Relaxed structures: ZrO2

Biaxial strain was applied to ZrO2 in the (001) plane. Positive strain is tensile. The atoms and the rest of the lattice relaxed, so that the only stress is the imposed one.

ZrO2 (Pca21), +0.5% biaxial strain in the (001) plane, relaxed in PBEsol:
{"group": "Pca2_1", "cell": {"a": 5.283, "b": 5.075, "c": 5.054}, "sites": [["O", "4a", 0.1335, 0.931, 0.1079], ["O", "4a", 0.2304, 0.4632, 0.5003], ["Zr", "4a", 0.0311, 0.7333, 0.7477]]}

ZrO2 (Pca21), +1% biaxial strain in the (001) plane, relaxed in PBEsol:
{"group": "Pca2_1", "cell": {"a": 5.309, "b": 5.101, "c": 5.038}, "sites": [["O", "4a", 0.1341, 0.9322, 0.1071], ["O", "4a", 0.2284, 0.4647, 0.5007], ["Zr", "4a", 0.0309, 0.7338, 0.7483]]}

ZrO2 (Pca21), +1% biaxial strain in the (001) plane, other dimensions held, relaxed in PBEsol:
{"group": "Pca2_1", "cell": {"a": 5.309, "b": 5.101, "c": 5.07}, "sites": [["O", "4a", 0.1353, 0.9339, 0.1052], ["O", "4a", 0.2272, 0.4656, 0.5016], ["Zr", "4a", 0.0308, 0.734, 0.7493]]}
